Tetragonal Ti5Nb4Ir from first principles

Ti5Nb4Ir was modelled from Ta5Mo4Co (P4/mmm) by replacing Ta by Ti, then replacing Co by Ir, then replacing Mo by Nb.

Method
Our DFT code relaxed the cell in PBEsol, with our DFT code's soft PAW datasets, plane waves to 420 eV, Gaussian smearing of 0.1 eV. A copy was also relaxed with the hybrid HSE06 (our DFT code), the machine-learned potential PET-OMAD-S and r2SCAN (our DFT code).

Computing times, on virtual CPUs of a shared AMD EPYC server
Method | k-points | One run
PBEsol (our DFT code) | 9×9×2 | 24 s on 1 CPU
r2SCAN (our DFT code) | 9×9×2 | 30 s on 1 CPU
r2SCAN-L (VASP) | 9×9×2 | not given
HSE06 (our DFT code) | 9×9×2 | 62 s on 4 CPUs
PET-OMAD-S | n/a | under 1 s on 1 CPU
One run is the wall time to compute the 10-atom cell from scratch, at fixed geometry with those k-points, plus any analysis of its bands, orbitals and charges, which differs between methods.

A machine-learned potential finds that this structure, once disturbed, distorts and gains at least 9 meV per atom. PBEsol: This metal's shear constants change too much with the k-mesh or smearing to give. HSE06 tends to make a metal's bands too wide and its moments too large, so a GGA is often nearer to measurement. The density of states is a broadened average over interpolated bands, and can be 20% or more from the value at the Fermi level itself.

Structure
The crystal is tetragonal (P4/mmm). Its primitive cell in POSCAR format:
Ti5Nb4Ir
1.0
3.1375 0 0
0 3.1375 0
0 0 16.5306
Ir Nb Ti
1 4 5
Direct
0.5 0.5 0.5
0.5 0.5 0.1024
0.5 0.5 0.8976
0.5 0.5 0.3049
0.5 0.5 0.6951
0 0 0
0 0 0.2049
0 0 0.7951
0 0 0.4074
0 0 0.5926

Stability
At 0 K, PET-OMAD-S finds almost no stiffness against one strain.

Properties
Property | PBEsol | HSE06 | PET-OMAD-S | r2SCAN
Formation energy (eV/atom) | −0.149 | −0.123 | −0.157 | −0.151
Volume per atom (Å³) | 16.27 | 16.89 | 16.25 | 16.81
Bulk modulus (GPa) | 160 | n/a | n/a | n/a
Density of states at E_F (states/eV per atom) | 1.49 | 1.07 | n/a | 1.46
Highest phonon at Γ (cm⁻¹) | 292 | 318 | 282 | 299

It has no band gap in PBEsol, and the states at the Fermi level are mainly Ti d and Nb d. It has none in HSE06 either.